Relaxed structures: FeCo2Ga4

Biaxial strain was applied to FeCo2Ga4 in the (001) plane. Positive strain is tensile. The atoms and the rest of the lattice relaxed, so that the only stress is the imposed one.

FeCo2Ga4 (I4/mmm), -2.4% biaxial strain in the (001) plane, spin-polarized, relaxed in PBEsol (VASP):
{"group": "I4/mmm", "cell": {"a": 5.469, "c": 5.878}, "sites": [["Co", "4c", 0, 0.5, 0], ["Fe", "2a", 0, 0, 0], ["Ga", "8f", 0.25, 0.25, 0.25]]}

FeCo2Ga4 (I4/mmm), -1.2% biaxial strain in the (001) plane, spin-polarized, relaxed in PBEsol (VASP) (doubtful):
{"group": "I4/mmm", "cell": {"a": 5.536, "c": 5.782}, "sites": [["Co", "4c", 0, 0.5, 0], ["Fe", "2a", 0, 0, 0], ["Ga", "8f", 0.25, 0.25, 0.25]]}

FeCo2Ga4 (I4/mmm), +1.2% biaxial strain in the (001) plane, spin-polarized, relaxed in PBEsol (VASP) (doubtful):
{"group": "I4/mmm", "cell": {"a": 5.67, "c": 5.614}, "sites": [["Co", "4c", 0, 0.5, 0], ["Fe", "2a", 0, 0, 0], ["Ga", "8f", 0.25, 0.25, 0.25]]}

FeCo2Ga4 (I4/mmm), +2.4% biaxial strain in the (001) plane, spin-polarized, relaxed in PBEsol (VASP):
{"group": "I4/mmm", "cell": {"a": 5.738, "c": 5.539}, "sites": [["Co", "4c", 0, 0.5, 0], ["Fe", "2a", 0, 0, 0], ["Ga", "8f", 0.25, 0.25, 0.25]]}

FeCo2Ga4 (I4/mmm), +2.4% biaxial strain in the (001) plane, other dimensions held, spin-polarized, relaxed in PBEsol (VASP) (doubtful):
{"group": "I4/mmm", "cell": {"a": 5.738, "c": 5.693}, "sites": [["Co", "4c", 0, 0.5, 0], ["Fe", "2a", 0, 0, 0], ["Ga", "8f", 0.25, 0.25, 0.25]]}
